Tetragonal Pt5CuAl4 from first principles

Pt5CuAl4 was modelled from Ni5CuAl4 (P4/mmm) by replacing Ni by Pt.

How was it computed?
r2SCAN: meta-GGA DFT (our DFT code), gave the structure
HSE06: hybrid DFT (our DFT code), relaxed for itself
PBEsol: plane-wave DFT (our DFT code), relaxed for itself
PET-OMat-S: machine-learned potential, relaxed for itself

Computing times, on virtual CPUs of a shared AMD EPYC server
Method | k-points | One run
r2SCAN (our DFT code) | 11×11×2 | 83 s on 1 CPU
PBEsol (our DFT code) | 11×11×2 | 34 s on 1 CPU
LAK (VASP) | 11×11×2 | not given
HSE06 (our DFT code) | 10×10×2 | 44 s on 4 CPUs
PET-OMat-S | n/a | under 1 s on 1 CPU
One run is the wall time to compute the 10-atom cell from scratch, at fixed geometry with those k-points, plus any analysis of its bands, orbitals and charges, which differs between methods.

HSE06 tends to make a metal's bands too wide and its moments too large, so a GGA is often nearer to measurement. The density of states is a broadened average over interpolated bands, and can be 20% or more from the value at the Fermi level itself.

Where are the atoms?
data_Pt5CuAl4
_symmetry_space_group_name_H-M 'P4/mmm'
_symmetry_Int_Tables_number 123
_cell_length_a 3.177
_cell_length_b 3.177
_cell_length_c 14.045
_cell_angle_alpha 90
_cell_angle_beta 90
_cell_angle_gamma 90
loop_
_atom_site_label
_atom_site_fract_x
_atom_site_fract_y
_atom_site_fract_z
Al1 0.5 0.5 0.102
Al2 0.5 0.5 0.3089
Pt1 0 0 0
Pt2 0 0 0.2001
Pt3 0 0 0.4
Cu1 0.5 0.5 0.5

What does the calculation predict?
Formation energy (eV/atom): r2SCAN gives −0.894, HSE06 gives −1.003, PBEsol gives −0.844, PET-OMat-S gives −0.848
Volume per atom (Å³): r2SCAN gives 14.18, HSE06 gives 14.17, PBEsol gives 14.07, PET-OMat-S gives 14.52
Density of states at E_F (states/eV per atom): r2SCAN gives 0.26, HSE06 gives 0.20, PBEsol gives 0.28
Highest phonon at Γ (cm⁻¹): HSE06 gives 367, PBEsol gives 365, PET-OMat-S gives 352

It has no band gap in r2SCAN. It has none in HSE06 either. The force field EAM has no result, as it relaxes the parent to another structure.

What is known of its stability?
At 0 K, r2SCAN finds it unstable against strain, though HSE06 finds no imaginary vibration at the zone centre.